Relaxed structures: Nb6AlGa

In Nb6AlGa, a fraction x of the Ga atoms was replaced by Sn. Every composition used one cell of 16 atoms with 2 of these sites, and the atoms and the lattice relaxed.

Nb12Al2GaSn (Fm-3), relaxed in PBEsol (VASP):
{"group": "Fm-3", "cell": {"a": 10.328}, "sites": [["Al", "8c", 0.25, 0.25, 0.25], ["Ga", "4b", 0, 0, 0.5], ["Nb", "48h", 0, 0.2451, 0.3726], ["Sn", "4a", 0, 0, 0]]}
